Relaxed structures: Si2CO6

In Si2CO6, every Si atom was replaced by Ge or Sn. Each began in the structure of Si2CO6, and the atoms and the lattice relaxed within its symmetry.

Ge2CO6 (C222), unstable to distortion according to a learned potential, relaxed in PBE (Quantum ESPRESSO):
{"group": "C222", "cell": {"a": 5.067, "b": 8.553, "c": 5.514}, "sites": [["C", "2c", 0, 0.5, 0.5], ["Ge", "4k", 0.25, 0.25, 0.8175], ["O", "4g", 0, 0.1746, 0], ["O", "8l", 0.1729, 0.4139, 0.6431]]}
